Crystal record: CoAu2In3 (P3m1)

CoAu2In3 was built from NiAu2In3 (P3m1; itself made from Au by substitution) by replacing Ni by Co.

How was it computed?
We optimised the atoms and lattice with plane-wave PBEsol in GPAW, keeping the symmetry. We then ran r2SCAN (VASP) and all-electron PW91 (FLEUR) on the result.

Computing times, on virtual CPUs of a shared server
Method | k-points | One run
PBEsol (GPAW) | 12×12×3 | 1.8 min on 8 CPUs
PW91 (FLEUR) | 12×12×3 | not given
r2SCAN (VASP) | 12×12×3 | not given
One run is the wall time to compute the 6-atom cell from scratch, at fixed geometry with those k-points, plus any analysis of its bands, orbitals and charges, which differs between methods.

The cell's proportions changed by 29% as it relaxed. A machine-learned potential finds that this structure, once disturbed, distorts and gains at least 129 meV per atom. The density of states is a broadened average over interpolated bands, and can be 20% or more from the value at the Fermi level itself. In a related crystal, the density of states at E_F still moved on a denser k-mesh. The spins were started parallel, and another order may lie lower.

Where are the atoms?
data_CoAu2In3
_symmetry_space_group_name_H-M 'P3m1'
_symmetry_Int_Tables_number 156
_cell_length_a 3.207
_cell_length_b 3.207
_cell_length_c 13.006
_cell_angle_alpha 90
_cell_angle_beta 90
_cell_angle_gamma 120
loop_
_atom_site_label
_atom_site_fract_x
_atom_site_fract_y
_atom_site_fract_z
Co1 0.3333 0.6667 0.5726
In1 0.3333 0.6667 0.2636
In2 0.3333 0.6667 0.9215
In3 0.6667 0.3333 0.7157
Au1 0.6667 0.3333 0.0955
Au2 0.6667 0.3333 0.431

What does the calculation predict?
Property | Method and value
Formation energy (eV/atom) | PBEsol gives 0.149
Spin moment per atom (μB) | PBEsol gives 0.24, r2SCAN gives 0.27, PW91 gives 0.24
Volume per atom (Å³) | PBEsol gives 19.31
Density of states at E_F (states/eV per atom) | PBEsol gives 0.69, r2SCAN gives 0.41, PW91 gives 0.62

It has no band gap in PBEsol, and the states at the Fermi level are mainly Co d. The machine-learned potential MACE-MPA-0 has no result, as it relaxes the parent to another structure.

What is known of its stability?
In PBEsol it is unstable against its elements.